MgLaCd (Cmcm)

MgLaCd was derived from MgLa2 (C2/m) by replacing 50% of the La by Cd in an ordered pattern.

How was it computed?
The geometry is from r2SCAN (VASP, 450 eV cutoff) under symmetry constraints. Values from PBEsol (VASP), the machine-learned potential PET-OMat-S and TM (VASP) follow a separate relaxation.

Computing times, on virtual CPUs of a shared Intel Xeon server
Method | k-points | One run
r2SCAN (VASP) | 6×7×7 | 5 min on 2 CPUs
PBEsol (VASP) | 6×7×7 | 3.7 min on 1 CPU
SCAN (VASP) | 6×7×7 | 8.7 min on 1 CPU
TM (VASP) | 6×7×7 | 14 min on 8 CPUs
PET-OMat-S | n/a | under 1 s on 1 CPU
One run is the wall time to compute the 6-atom cell from scratch, at fixed geometry with those k-points, plus any analysis of its bands, orbitals and charges, which differs between methods.

The cell's proportions changed by 45% as it relaxed. TM is Tao and Mo's meta-GGA, which comes from an expansion of the density matrix. The density of states is a broadened average over interpolated bands, and can be 20% or more from the value at the Fermi level itself.

Where are the atoms?
The crystal is orthorhombic (Cmcm). Its primitive cell in fractional coordinates:
a, b, c = 4.87, 4.487, 7.574 Å; α, β, γ = 107.23°, 90°, 90°
Mg 0 0.4984 0.9968
Mg 0.5 0.0016 0.0032
Cd 0.5 0.6319 0.2637
Cd 0 0.8681 0.7363
La 0 0.1827 0.3653
La 0.5 0.3173 0.6347

What does the calculation predict?
Formation energy (eV/atom): r2SCAN gives −0.258, PBEsol gives −0.229, PET-OMat-S gives −0.223, TM gives −0.196
Volume per atom (Å³): r2SCAN gives 26.35, PBEsol gives 25.32, PET-OMat-S gives 26.94, TM gives 25.63
Bulk modulus (GPa): PET-OMat-S gives 36
Density of states within 0.4 eV of E_F (states/eV per atom): r2SCAN gives 0.66, PBEsol gives 0.68, TM gives 0.70

It has no band gap in r2SCAN. r2SCAN in the program GPAW has no result, as it didn't converge within the allowed steps.

What is known of its stability?
At 0 K, PET-OMat-S finds no imaginary vibration in a supercell of 24 atoms.